Relaxed structures: TaNbCo2Si2

In TaNbCo2Si2, a fraction x of the Si atoms was replaced by Ge. Every composition used one cell of 12 atoms with 4 of these sites, and the atoms and the lattice relaxed.

Ta2Nb2Co4Si3Ge (I-42m), relaxed in PBEsol:
{"group": "I-42m", "cell": {"a": 5.591, "c": 11.187}, "sites": [["Co", "8i", 0.2469, 0.2469, 0.6259], ["Ge", "2a", 0, 0, 0], ["Nb", "4c", 0, 0.5, 0], ["Si", "2b", 0, 0, 0.5], ["Si", "4d", 0, 0.5, 0.25], ["Ta", "4e", 0, 0, 0.2505]]}

Ta2Nb2Co4Si3Ge (I-42m), relaxed in r2SCAN:
{"group": "I-42m", "cell": {"a": 5.613, "c": 11.23}, "sites": [["Co", "8i", 0.2467, 0.2467, 0.626], ["Ge", "2a", 0, 0, 0], ["Nb", "4c", 0, 0.5, 0], ["Si", "2b", 0, 0, 0.5], ["Si", "4d", 0, 0.5, 0.25], ["Ta", "4e", 0, 0, 0.2506]]}

TaNbCo2SiGe (I-4), relaxed in PBEsol:
{"group": "I-4", "cell": {"a": 5.609, "c": 11.216}, "sites": [["Co", "8g", 0.2432, 0.2503, 0.1249], ["Ge", "2b", 0, 0, 0.5], ["Ge", "2d", 0, 0.5, 0.75], ["Nb", "4f", 0, 0.5, 0.0007], ["Si", "2a", 0, 0, 0], ["Si", "2c", 0, 0.5, 0.25], ["Ta", "4e", 0, 0, 0.2494]]}

TaNbCo2SiGe (I-4), relaxed in r2SCAN:
{"group": "I-4", "cell": {"a": 5.631, "c": 11.26}, "sites": [["Co", "8g", 0.2429, 0.2503, 0.125], ["Ge", "2b", 0, 0, 0.5], ["Ge", "2d", 0, 0.5, 0.75], ["Nb", "4f", 0, 0.5, 0.0008], ["Si", "2a", 0, 0, 0], ["Si", "2c", 0, 0.5, 0.25], ["Ta", "4e", 0, 0, 0.2493]]}

Ta2Nb2Co4SiGe3 (I-42m), relaxed in PBEsol:
{"group": "I-42m", "cell": {"a": 5.625, "c": 11.256}, "sites": [["Co", "8i", 0.2463, 0.2463, 0.6239], ["Ge", "2a", 0, 0, 0], ["Ge", "4d", 0, 0.5, 0.25], ["Nb", "4e", 0, 0, 0.2508], ["Si", "2b", 0, 0, 0.5], ["Ta", "4c", 0, 0.5, 0]]}

Ta2Nb2Co4SiGe3 (I-42m), relaxed in r2SCAN:
{"group": "I-42m", "cell": {"a": 5.648, "c": 11.301}, "sites": [["Co", "8i", 0.2461, 0.2461, 0.6238], ["Ge", "2a", 0, 0, 0], ["Ge", "4d", 0, 0.5, 0.25], ["Nb", "4e", 0, 0, 0.251], ["Si", "2b", 0, 0, 0.5], ["Ta", "4c", 0, 0.5, 0]]}

TaNbCo2Ge2 (P-4m2), relaxed in HSE06:
{"group": "P-4m2", "cell": {"a": 3.99, "c": 5.642}, "sites": [["Co", "2g", 0, 0.5, 0.7496], ["Ge", "1b", 0.5, 0.5, 0], ["Ge", "1d", 0, 0, 0.5], ["Nb", "1c", 0.5, 0.5, 0.5], ["Ta", "1a", 0, 0, 0]]}
